Crystal record: MgEu2BSi2 (Fddd)

The starting structure is that of LiSr2Si3 (Fddd), with Sr replaced by Eu, Li replaced by Mg, and the Si on one of its sites replaced by B.

VASP relaxed the atoms and the lattice in PBE+U, with PBE PAW potentials (B, Mg, Si, Eu), a 520 eV cutoff, Gaussian smearing of 0.1 eV, U = 6 eV on Eu f and 4×4×4 k-points along the computed cell's own vectors. The spins are collinear and spin–orbit coupling is left out, so no moment has an orbital part. An atom's moment is the part within a sphere round it, so the atoms' moments needn't add up to the cell's. In a test, a search of spin orders like the one below ended with antiparallel spins for three in four known antiferromagnets, and with parallel ones for seven in eight ferromagnets.

Computing times, on virtual CPUs of a shared Intel Xeon server
Method | k-points | Work | Runs | Total CPU time
PBE+U (VASP) | 4×4×4 | 1 cell of 24 atoms, relaxed | 6 | 35 h
A total includes any relaxation, mostly from another method's geometry, and further runs for band edges, spin states, other properties or references, whose cells and meshes can differ.

The PBE+U formation energy is against the pure elements, each relaxed by the same method, and has no fitted corrections. In a test on known compounds, such values lay typically 0.05 eV per atom from measured enthalpies, and over 0.18 in one case of ten. It doesn't show whether the crystal is stable against other compounds.

The crystal is orthorhombic (Fddd). Its 24-atom cell in POSCAR format:
MgEu2BSi2
1.0
0 7.001 9.2084
4.1049 0 9.2084
4.1049 7.001 0
B Mg Si Eu
4 4 8 8
Direct
0.3945 0.1055 0.3945
0.1055 0.3945 0.1055
0.8555 0.1445 0.8555
0.1445 0.8555 0.1445
0.5592 0.9408 0.5592
0.3092 0.6908 0.3092
0.6908 0.3092 0.6908
0.9408 0.5592 0.9408
0.3917 0.1157 0.9324
0.5602 0.9324 0.1157
0.9324 0.5602 0.3917
0.1157 0.3917 0.5602
0.8583 0.1343 0.3176
0.1343 0.8583 0.6898
0.3176 0.6898 0.8583
0.6898 0.3176 0.1343
0.6153 0.6153 0.3847
0.3847 0.3847 0.6153
0.6347 0.6347 0.8653
0.8653 0.8653 0.6347
0.1191 0.1191 0.8809
0.8809 0.8809 0.1191
0.1309 0.1309 0.3691
0.3691 0.3691 0.1309

Spin moments in μB, in the same order of atoms:
PBE+U: −0.04 −0.04 −0.04 −0.04 0.01 0.01 0.01 0.01 −0.03 −0.03 −0.03 −0.03 −0.03 −0.03 −0.03 −0.03 6.76 6.76 6.76 6.76 6.72 6.72 6.72 6.72

Property | Method and value
Net spin moment of the 24-atom cell | PBE+U gives 57.40 μB
Formation energy | PBE+U gives −0.230 eV/atom
Volume | PBE+U gives 22.05 Å³ per atom

In PBE+U the state given has parallel spins, and no gap or one of under 0.1 eV. Its spins started with sizes of 7 μB on Eu. The crystal was first relaxed from a start with parallel spins, and two other patterns of signs were then tried at that geometry. The first state is the one given. The nearest other had antiparallel spins that cancel, and lay 8 meV per atom of Eu above it. So small a difference leaves the true order open. The relaxation kept the symmetry of the atoms and their starting spins. Any distortions of under 0.02 Å were then averaged out.